Relaxed structures: Co2VSi3

In Co2VSi3, a fraction x of the Co atoms was replaced by Ni. Every composition used one cell of 12 atoms with 4 of these sites, and the atoms and the lattice relaxed.

Co2VSi3 (P-4m2), relaxed in AM05 (VASP):
{"group": "P-4m2", "cell": {"a": 3.741, "c": 5.458}, "sites": [["Co", "2g", 0, 0.5, 0.7539], ["Si", "1a", 0, 0, 0], ["Si", "1c", 0.5, 0.5, 0.5], ["Si", "1d", 0, 0, 0.5], ["V", "1b", 0.5, 0.5, 0]]}

Co2VSi3 (P-4m2), relaxed in r2SCAN+rVV10 (our DFT code):
{"group": "P-4m2", "cell": {"a": 3.749, "c": 5.466}, "sites": [["Co", "2g", 0, 0.5, 0.7545], ["Si", "1a", 0, 0, 0], ["Si", "1c", 0.5, 0.5, 0.5], ["Si", "1d", 0, 0, 0.5], ["V", "1b", 0.5, 0.5, 0]]}

Co3NiV2Si6 (Fmm2), relaxed in PBEsol (our DFT code):
{"group": "Fmm2", "cell": {"a": 7.525, "b": 7.544, "c": 10.857}, "sites": [["Co", "4a", 0, 0, 0.372], ["Co", "8b", 0.25, 0.25, 0.127], ["Ni", "4a", 0, 0, 0.8756], ["Si", "8c", 0, 0.2484, 0.4999], ["Si", "8d", 0.2461, 0, 0.5014], ["Si", "8d", 0.2496, 0, 0.7497], ["V", "8c", 0, 0.2473, 0.2482]]}

Co3NiV2Si6 (Fmm2), relaxed in AM05 (VASP):
{"group": "Fmm2", "cell": {"a": 7.513, "b": 7.533, "c": 10.843}, "sites": [["Co", "4a", 0, 0, 0.3721], ["Co", "8b", 0.25, 0.25, 0.1269], ["Ni", "4a", 0, 0, 0.8758], ["Si", "8c", 0, 0.2483, 0.4999], ["Si", "8d", 0.2461, 0, 0.5014], ["Si", "8d", 0.2496, 0, 0.7497], ["V", "8c", 0, 0.2473, 0.2481]]}

CoNiVSi3 (I212121), relaxed in PBEsol (our DFT code):
{"group": "I2_12_12_1", "cell": {"a": 5.356, "b": 5.367, "c": 10.766}, "sites": [["Co", "4c", 0, 0.25, 0.3719], ["Ni", "4c", 0, 0.25, 0.8757], ["Si", "4a", 0.2481, 0.5, 0.75], ["Si", "4b", 0.25, 0.0031, 0.5], ["Si", "4b", 0.25, 0.492, 0.5], ["V", "4a", 0.2443, 0, 0.25]]}

CoNiVSi3 (I212121), relaxed in AM05 (VASP):
{"group": "I2_12_12_1", "cell": {"a": 5.348, "b": 5.359, "c": 10.753}, "sites": [["Co", "4c", 0, 0.25, 0.6281], ["Ni", "4c", 0, 0.25, 0.1241], ["Si", "4a", 0.2478, 0, 0.25], ["Si", "4b", 0.25, 0.008, 0.5], ["Si", "4b", 0.25, 0.4968, 0.5], ["V", "4a", 0.2441, 0.5, 0.75]]}

CoNiVSi3 (I212121), relaxed in r2SCAN+rVV10 (our DFT code):
{"group": "I2_12_12_1", "cell": {"a": 5.358, "b": 5.368, "c": 10.764}, "sites": [["Co", "4c", 0, 0.25, 0.1282], ["Ni", "4c", 0, 0.25, 0.6246], ["Si", "4a", 0.2484, 0, 0.75], ["Si", "4b", 0.25, 0.0079, 0], ["Si", "4b", 0.25, 0.4966, 0], ["V", "4a", 0.2443, 0.5, 0.25]]}

CoNiVSi3 (I212121), relaxed in HSE06 (our DFT code):
{"group": "I2_12_12_1", "cell": {"a": 5.353, "b": 5.365, "c": 10.716}, "sites": [["Co", "4c", 0, 0.25, 0.6288], ["Ni", "4c", 0, 0.25, 0.1248], ["Si", "4a", 0.2485, 0, 0.25], ["Si", "4b", 0.25, 0.0084, 0.5], ["Si", "4b", 0.25, 0.4964, 0.5], ["V", "4a", 0.2436, 0.5, 0.75]]}

CoNi3V2Si6 (Fmm2), relaxed in PBEsol (our DFT code):
{"group": "Fmm2", "cell": {"a": 7.578, "b": 7.59, "c": 10.873}, "sites": [["Co", "4a", 0, 0, 0.1275], ["Ni", "4a", 0, 0, 0.6226], ["Ni", "8b", 0.25, 0.25, 0.3757], ["Si", "8c", 0, 0.246, 0.0015], ["Si", "8c", 0, 0.248, 0.7497], ["Si", "8d", 0.2489, 0, 0], ["V", "8d", 0.2464, 0, 0.2479]]}

CoNi3V2Si6 (Fmm2), relaxed in AM05 (VASP):
{"group": "Fmm2", "cell": {"a": 7.562, "b": 7.575, "c": 10.869}, "sites": [["Co", "4a", 0, 0, 0.1273], ["Ni", "4a", 0, 0, 0.6223], ["Ni", "8b", 0.25, 0.25, 0.376], ["Si", "8c", 0, 0.246, 0.0016], ["Si", "8c", 0, 0.2479, 0.7497], ["Si", "8d", 0.2489, 0, 0], ["V", "8d", 0.2464, 0, 0.2479]]}

Ni2VSi3 (P-4m2), relaxed in AM05 (VASP):
{"group": "P-4m2", "cell": {"a": 3.777, "c": 5.501}, "sites": [["Ni", "2g", 0, 0.5, 0.7443], ["Si", "1a", 0, 0, 0], ["Si", "1c", 0.5, 0.5, 0.5], ["Si", "1d", 0, 0, 0.5], ["V", "1b", 0.5, 0.5, 0]]}
